Relaxed structures: CoPdSi

In CoPdSi, a fraction x of the Co atoms was replaced by Ru. Every composition used one cell of 12 atoms with 4 of these sites, and the atoms and the lattice relaxed.

CoPdSi (P4/nmm), relaxed in HSE06:
{"group": "P4/nmm", "origin": 2, "cell": {"a": 3.532, "c": 5.951}, "sites": [["Co", "2a", 0.25, 0.75, 0], ["Pd", "2c", 0.25, 0.25, 0.6295], ["Si", "2c", 0.25, 0.25, 0.2276]]}

CoPdSi (P4/nmm), relaxed in HSE12s:
{"group": "P4/nmm", "origin": 2, "cell": {"a": 3.522, "c": 5.924}, "sites": [["Co", "2a", 0.25, 0.75, 0], ["Pd", "2c", 0.25, 0.25, 0.6292], ["Si", "2c", 0.25, 0.25, 0.2263]]}

Co3RuPd4Si4 (I-42m), spin-polarized, relaxed in PBEsol:
{"group": "I-42m", "cell": {"a": 5.029, "c": 12.194}, "sites": [["Co", "2b", 0, 0, 0.5], ["Co", "4c", 0, 0.5, 0], ["Pd", "8i", 0.2479, 0.2479, 0.3141], ["Ru", "2a", 0, 0, 0], ["Si", "8i", 0.2404, 0.2404, 0.6198]]}

Co3RuPd4Si4 (I-42m), spin-polarized, relaxed in r2SCAN+rVV10:
{"group": "I-42m", "cell": {"a": 5.027, "c": 12.359}, "sites": [["Co", "2b", 0, 0, 0.5], ["Co", "4c", 0, 0.5, 0], ["Pd", "8i", 0.244, 0.244, 0.3142], ["Ru", "2a", 0, 0, 0], ["Si", "8i", 0.2434, 0.2434, 0.6222]]}

Co3RuPd4Si4 (I-42m), spin-polarized, relaxed in HSE06:
{"group": "I-42m", "cell": {"a": 5.073, "c": 12.446}, "sites": [["Co", "2b", 0, 0, 0.5], ["Co", "4c", 0, 0.5, 0], ["Pd", "8i", 0.2378, 0.2378, 0.3148], ["Ru", "2a", 0, 0, 0], ["Si", "8i", 0.2456, 0.2456, 0.1251]]}

CoRuPd2Si2 (P-4m2), spin-polarized, relaxed in r2SCAN:
{"group": "P-4m2", "cell": {"a": 3.599, "c": 6.301}, "sites": [["Co", "1b", 0.5, 0.5, 0], ["Pd", "2g", 0, 0.5, 0.3755], ["Ru", "1a", 0, 0, 0], ["Si", "2g", 0, 0.5, 0.7505]]}

CoRuPd2Si2 (P-4m2), spin-polarized, relaxed in PBEsol:
{"group": "P-4m2", "cell": {"a": 3.583, "c": 6.233}, "sites": [["Co", "1b", 0.5, 0.5, 0], ["Pd", "2g", 0, 0.5, 0.3748], ["Ru", "1a", 0, 0, 0], ["Si", "2g", 0, 0.5, 0.753]]}

CoRuPd2Si2 (P-4m2), spin-polarized, relaxed in r2SCAN+rVV10:
{"group": "P-4m2", "cell": {"a": 3.585, "c": 6.293}, "sites": [["Co", "1b", 0.5, 0.5, 0], ["Pd", "2g", 0, 0.5, 0.3752], ["Ru", "1a", 0, 0, 0], ["Si", "2g", 0, 0.5, 0.7498]]}

CoRuPd2Si2 (P-4m2), spin-polarized, relaxed in HSE06 (doubtful):
{"group": "P-4m2", "cell": {"a": 3.584, "c": 6.382}, "sites": [["Co", "1b", 0.5, 0.5, 0], ["Pd", "2g", 0, 0.5, 0.3747], ["Ru", "1a", 0, 0, 0], ["Si", "2g", 0, 0.5, 0.7438]]}

CoRuPd2Si2 (P-4m2), spin-polarized, relaxed in HSE12s (doubtful):
{"group": "P-4m2", "cell": {"a": 3.577, "c": 6.413}, "sites": [["Co", "1b", 0.5, 0.5, 0], ["Pd", "2g", 0, 0.5, 0.3747], ["Ru", "1a", 0, 0, 0], ["Si", "2g", 0, 0.5, 0.7409]]}

CoRu3Pd4Si4 (I-42m), spin-polarized, relaxed in PBEsol:
{"group": "I-42m", "cell": {"a": 5.177, "c": 12.331}, "sites": [["Co", "2b", 0, 0, 0.5], ["Pd", "8i", 0.2435, 0.2435, 0.1871], ["Ru", "2a", 0, 0, 0], ["Ru", "4c", 0, 0.5, 0], ["Si", "8i", 0.2356, 0.2356, 0.3769]]}

CoRu3Pd4Si4 (I-42m), spin-polarized, relaxed in r2SCAN+rVV10:
{"group": "I-42m", "cell": {"a": 5.207, "c": 12.375}, "sites": [["Co", "2b", 0, 0, 0.5], ["Pd", "8i", 0.2448, 0.2448, 0.6876], ["Ru", "2a", 0, 0, 0], ["Ru", "4c", 0, 0.5, 0], ["Si", "8i", 0.2461, 0.2461, 0.3765]]}

CoRu3Pd4Si4 (I-42m), spin-polarized, relaxed in HSE06 (doubtful):
{"group": "I-42m", "cell": {"a": 5.204, "c": 12.519}, "sites": [["Co", "2b", 0, 0, 0.5], ["Pd", "8i", 0.2371, 0.2371, 0.6879], ["Ru", "2a", 0, 0, 0], ["Ru", "4c", 0, 0.5, 0], ["Si", "8i", 0.2403, 0.2403, 0.8746]]}

CoRu3Pd4Si4 (I-42m), spin-polarized, relaxed in HSE12s (doubtful):
{"group": "I-42m", "cell": {"a": 5.202, "c": 12.563}, "sites": [["Co", "2b", 0, 0, 0.5], ["Pd", "8i", 0.2339, 0.2339, 0.6878], ["Ru", "2a", 0, 0, 0], ["Ru", "4c", 0, 0.5, 0], ["Si", "8i", 0.2337, 0.2337, 0.873]]}

RuPdSi (P4/nmm), relaxed in r2SCAN+rVV10:
{"group": "P4/nmm", "origin": 2, "cell": {"a": 3.874, "c": 5.832}, "sites": [["Pd", "2c", 0.25, 0.25, 0.37], ["Ru", "2a", 0.25, 0.75, 0], ["Si", "2c", 0.25, 0.25, 0.7658]]}

RuPdSi (P4/nmm), relaxed in HSE06 (doubtful: it relaxed to a cell whose proportions differ from the given one's by over 8%):
{"group": "P4/nmm", "origin": 2, "cell": {"a": 4.036, "c": 5.499}, "sites": [["Pd", "2c", 0.25, 0.25, 0.6215], ["Ru", "2a", 0.25, 0.75, 0], ["Si", "2c", 0.25, 0.25, 0.2086]]}

RuPdSi (P4/nmm), relaxed in HSE12s (doubtful: it relaxed to a cell whose proportions differ from the given one's by over 8%):
{"group": "P4/nmm", "origin": 2, "cell": {"a": 4.033, "c": 5.47}, "sites": [["Pd", "2c", 0.25, 0.25, 0.6195], ["Ru", "2a", 0.25, 0.75, 0], ["Si", "2c", 0.25, 0.25, 0.2067]]}
